Relaxed structures: CdSnP2

In CdSnP2, a fraction x of the P atoms was replaced by As. Every composition used one cell of 8 atoms with 4 of these sites, and the atoms and the lattice relaxed.

CdSnP2 (I-42d), relaxed in LDA (SIESTA):
{"group": "I-42d", "cell": {"a": 5.85, "c": 11.544}, "sites": [["Cd", "4a", 0, 0, 0], ["P", "8d", 0.2491, 0.75, 0.625], ["Sn", "4b", 0, 0, 0.5]]}

Cd2Sn2AsP3 (C2), relaxed in LDA (SIESTA):
{"group": "C2", "cell": {"a": 13.046, "b": 5.886, "c": 5.917, "beta": 116.77}, "sites": [["As", "2a", 0, 0.6309, 0], ["Cd", "4c", 0.1298, 0.8815, 0.8694], ["P", "2b", 0, 0.1239, 0.5], ["P", "4c", 0.2496, 0.1215, 0.2533], ["Sn", "4c", 0.1256, 0.3696, 0.3787]]}

CdSnAsP (I212121), relaxed in LDA (SIESTA):
{"group": "I2_12_12_1", "cell": {"a": 5.919, "b": 5.985, "c": 11.771}, "sites": [["As", "4a", 0.2417, 0.5, 0.25], ["Cd", "4c", 0, 0.25, 0.3849], ["P", "4b", 0.25, 0.0067, 0], ["Sn", "4c", 0, 0.25, 0.8761]]}

Cd2Sn2As3P (C2), relaxed in LDA (SIESTA):
{"group": "C2", "cell": {"a": 13.258, "b": 6.028, "c": 5.995, "beta": 116.56}, "sites": [["As", "2b", 0, 0.8751, 0.5], ["As", "4c", 0.2498, 0.3707, 0.7448], ["Cd", "4c", 0.1201, 0.1318, 0.3584], ["P", "2a", 0, 0.3806, 0], ["Sn", "4c", 0.1244, 0.6196, 0.877]]}
